Monoclinic Ba3Ca3Se5S from first principles

This crystal was derived from BaCaS2 (R-3m) by replacing 83.3% of the S by Se in an ordered pattern.

We optimised the atoms and lattice with plane-wave r2SCAN in our DFT code, keeping the symmetry. For comparison we relaxed it with the hybrid HSE06 (VASP) and PBEsol (our DFT code).

Computing times, on virtual CPUs of a shared AMD EPYC server
Method | k-points | One run
r2SCAN (our DFT code) | 4×4×4 | 2.4 min on 1 CPU
PBEsol (our DFT code) | 4×4×4 | 83 s on 1 CPU
r2SCAN-L (VASP) | 4×4×4 | not given
HSE06 (VASP) | 2×2×2 | not given
One run is the wall time to compute the 12-atom cell from scratch, at fixed geometry with those k-points, plus any analysis of its bands, orbitals and charges, which differs between methods. Semilocal runs correct the energies, forces and stresses of HSE06 (VASP) for a coarse k-mesh, and a single run's time leaves them out.

The formation energy's elemental references include the S8 molecule. The HSE06 k-mesh is coarse, which can put its gap about 0.05 eV off.

Band gap (eV): r2SCAN gives 2.30, HSE06 gives 2.80, PBEsol gives 1.72
Formation energy (eV/atom): r2SCAN gives −2.328, HSE06 gives −2.222, PBEsol gives −2.044
Volume per atom (Å³): r2SCAN gives 30.60, HSE06 gives 30.54, PBEsol gives 29.42
Mean static permittivity: r2SCAN gives 12.2, PBEsol gives 13.3

In r2SCAN the gap is indirect; the valence edge is mainly Se p; the conduction edge is mainly Ba d and Ca d. r2SCAN+D4 in our DFT code has no result, as its dispersion term jumps near this geometry.

At 0 K, r2SCAN finds no imaginary vibration at the zone centre. Its r2SCAN energy of mixing from BaCaS2 and BaCaSe2 in the R-3m structure is +4 meV/atom.

data_Ba3Ca3Se5S
_symmetry_space_group_name_H-M 'Cm'
_symmetry_Int_Tables_number 8
_cell_length_a 7.647
_cell_length_b 13.243
_cell_length_c 7.688
_cell_angle_alpha 90
_cell_angle_beta 109.37
_cell_angle_gamma 90
loop_
_atom_site_label
_atom_site_fract_x
_atom_site_fract_y
_atom_site_fract_z
Se1 0.0924 0.3333 0.2766
S1 0.0917 0 0.276
Se2 0.0748 0.1674 0.7232
Se3 0.5736 0 0.7233
Ca1 0.3289 0.163 0.4977
Ca2 0.8399 0 0.4968
Ba1 0.3365 0.3357 0.0025
Ba2 0.3297 0 0.0039